Orthorhombic Fe6CoPtNi4 from first principles

The starting structure is that of NiFe (P4/mmm), with 1/6 of the Ni replaced by Pt and 1/6 of the Ni replaced by Co in one ordered arrangement.

Method
PBEsol: plane-wave DFT, gave the structure
HSE06: hybrid DFT, at the PBEsol geometry
PET-OMat-S: machine-learned potential, relaxed for itself
r2SCAN: meta-GGA DFT, relaxed for itself

Computing times, on virtual CPUs of a shared AMD EPYC server
Method | k-points | One run
PBEsol | 11×6×6 | 2.3 min on 2 CPUs
r2SCAN | 11×6×6 | 2 min on 2 CPUs
HSE06 | 10×6×6 | 2.8 min on 16 CPUs
PET-OMat-S | n/a | under 1 s on 1 CPU
PBEsol+DMFT (w2dynamics) | 14×8×8 | not given
One run is the wall time to compute the 12-atom cell from scratch, at fixed geometry with those k-points, plus any analysis of its bands, orbitals and charges, which differs between methods. DMFT's k-points and times are for primitive cells, which can have fewer atoms, and one run covers its bands and all the iterations of its loop.

HSE06 tends to make a metal's bands too wide and its moments too large, so a GGA is often nearer to measurement. The density of states is a broadened average over interpolated bands, and can be 20% or more from the value at the Fermi level itself. The spins were started parallel, and another order may lie lower.

Structure
data_Fe6CoPtNi4
_symmetry_space_group_name_H-M 'Amm2'
_symmetry_Int_Tables_number 38
_cell_length_a 2.541
_cell_length_b 5.04
_cell_length_c 21.152
_cell_angle_alpha 90
_cell_angle_beta 90
_cell_angle_gamma 90
loop_
_atom_site_label
_atom_site_fract_x
_atom_site_fract_y
_atom_site_fract_z
Fe1 0 0.2551 0.2549
Fe2 0 0.2483 0.4161
Fe3 0 0.2572 0.079
Co1 0.5 0 0.3353
Ni1 0.5 0 0.8359
Ni2 0.5 0 0.9976
Ni3 0.5 0 0.4975
Ni4 0.5 0 0.6672
Pt1 0.5 0 0.1666

Properties
Property | PBEsol | HSE06 | PET-OMat-S | r2SCAN
Formation energy (eV/atom) | −0.043 | n/a | −0.062 | −0.115
Spin moment per atom (μB) | 1.66 | 1.95 | n/a | 1.88
Volume per atom (Å³) | 11.29 | n/a | 11.74 | 11.75
Bulk modulus (GPa) | n/a | n/a | 168 | n/a
Density of states within 0.4 eV of E_F (states/eV per atom) | 0.95 | 0.44 | n/a | 0.69

It has no band gap in PBEsol, and the states at the Fermi level are mainly Fe d and Ni d. It has none in HSE06 either. Dynamical mean-field theory (PBEsol+DMFT in w2dynamics; U = 7.3 eV and J = 0.88 eV on Co d; U = 6.6 eV and J = 0.82 eV on Fe d; U = 8.5 eV and J = 0.93 eV on Ni d) describes the paramagnet at 600 K. Such results depend on U and J. The paramagnet is a bad metal, in which d electrons of Fe scatter too strongly to form quasiparticles, so it has no mass enhancement. It has unscreened d moments of up to 2.2 μB.

Stability
At 0 K, PET-OMat-S finds no imaginary vibration at the zone centre.